Relaxed structures: Sb2TeSe

One point defect at a time was put into Sb2TeSe: Se vacancy (site 3 of 3); Sb vacancy (site 1 of 6); O interstitial. The perfect cell has 36 atoms. Its lattice was held, and the atoms relaxed.

Sb2TeSe (P3m1), relaxed in PBE+D3(BJ) (VASP):
{"group": "P3m1", "cell": {"a": 4.196, "c": 22.684}, "sites": [["Sb", "1a", 0, 0, 0.1411], ["Sb", "1a", 0, 0, 0.8707], ["Sb", "1b", "1/3", "2/3", 0.4609], ["Sb", "1b", "1/3", "2/3", 0.695], ["Sb", "1c", "2/3", "1/3", 0.2963], ["Sb", "1c", "2/3", "1/3", 0.5314], ["Se", "1a", 0, 0, 0.3621], ["Se", "1a", 0, 0, 0.6292], ["Se", "1b", "1/3", "2/3", 0.2191], ["Te", "1b", "1/3", "2/3", 0.9484], ["Te", "1c", "2/3", "1/3", 0.0637], ["Te", "1c", "2/3", "1/3", 0.7821]]}

A neutral Se vacancy (site 3 of 3) in Sb2TeSe (P3m1), 36-atom cell, relaxed in PBE+D3(BJ) (VASP):
{"group": "P31m", "cell": {"a": 7.268, "c": 22.684}, "sites": [["Sb", "1a", 0, 0, 0.3056], ["Sb", "1a", 0, 0, 0.5412], ["Sb", "2b", "1/3", "2/3", 0.3047], ["Sb", "2b", "1/3", "2/3", 0.5402], ["Sb", "3c", 0, 0.2857, 0.7067], ["Sb", "3c", 0, 0.3331, 0.4699], ["Sb", "3c", 0, 0.657, 0.8548], ["Sb", "3c", 0, 0.6646, 0.1289], ["Se", "2b", "1/3", "2/3", 0.782], ["Se", "3c", 0, 0.6661, 0.3708], ["Se", "3c", 0, 0.6663, 0.64], ["Te", "1a", 0, 0, 0.0513], ["Te", "2b", "1/3", "2/3", 0.0513], ["Te", "3c", 0, 0.3329, 0.2175], ["Te", "3c", 0, 0.3395, 0.9329]]}

A neutral Sb vacancy (site 1 of 6) in Sb2TeSe (P3m1), 36-atom cell, relaxed in PBE+D3(BJ) (VASP):
{"group": "P31m", "cell": {"a": 7.268, "c": 22.684}, "sites": [["Sb", "1a", 0, 0, 0.4766], ["Sb", "2b", "1/3", "2/3", 0.4733], ["Sb", "2b", "1/3", "2/3", 0.7029], ["Sb", "3c", 0, 0.3346, 0.1266], ["Sb", "3c", 0, 0.3346, 0.8544], ["Sb", "3c", 0, 0.6614, 0.5452], ["Sb", "3c", 0, 0.6674, 0.3053], ["Se", "3c", 0, 0.3292, 0.3729], ["Se", "3c", 0, 0.3546, 0.637], ["Se", "3c", 0, 0.665, 0.7803], ["Te", "1a", 0, 0, 0.2192], ["Te", "1a", 0, 0, 0.9339], ["Te", "2b", "1/3", "2/3", 0.2182], ["Te", "2b", "1/3", "2/3", 0.9337], ["Te", "3c", 0, 0.6661, 0.0486]]}

A neutral O interstitial in Sb2TeSe (P3m1), 36-atom cell, relaxed in PBE+D3(BJ) (VASP):
37
Lattice="6.2943 3.634 0 6.2943 -3.634 0 0 0 -22.6835" pbc="T T T"
Te 2.179 -1.199 -21.206
Te 10.547 -1.156 -21.209
Te 6.462 -1.12 -21.119
Sb 0.091 0.032 -19.458
Sb 4.273 0.054 -19.458
Sb 8.526 0.071 -19.4
Se 4.296 -2.371 -17.677
Se 2.167 1.231 -17.688
Se 6.353 1.25 -17.688
Sb 2.162 -1.177 -15.948
Sb 6.367 -1.176 -15.947
Sb 4.264 2.451 -15.948
Se 0.057 0.016 -14.462
Se 4.246 0.03 -14.462
Se 8.448 0.024 -14.465
Sb 2.094 1.198 -12.254
Sb 6.29 1.199 -12.254
Sb 10.49 1.201 -12.25
Sb 6.286 -1.226 -10.658
Sb 4.187 2.408 -10.659
Sb 8.384 2.407 -10.659
Se 8.319 -0.056 -8.461
Se 4.138 -0.044 -8.472
Se 6.236 3.589 -8.473
Sb 2.006 1.133 -6.966
Sb 10.389 1.141 -7.017
Sb 6.19 1.154 -6.965
Te 6.209 -1.271 -5.043
Te 10.383 -1.247 -5.012
Te 8.319 2.33 -5.012
Sb 4.099 -0.044 -3.054
Sb 6.218 3.554 -3.058
Sb 8.194 -0.121 -2.885
Te 1.983 1.036 -1.252
Te 6.088 1.186 -1.257
O 9.199 0.51 -1.2
Te 4.618 -2.195 -1.007
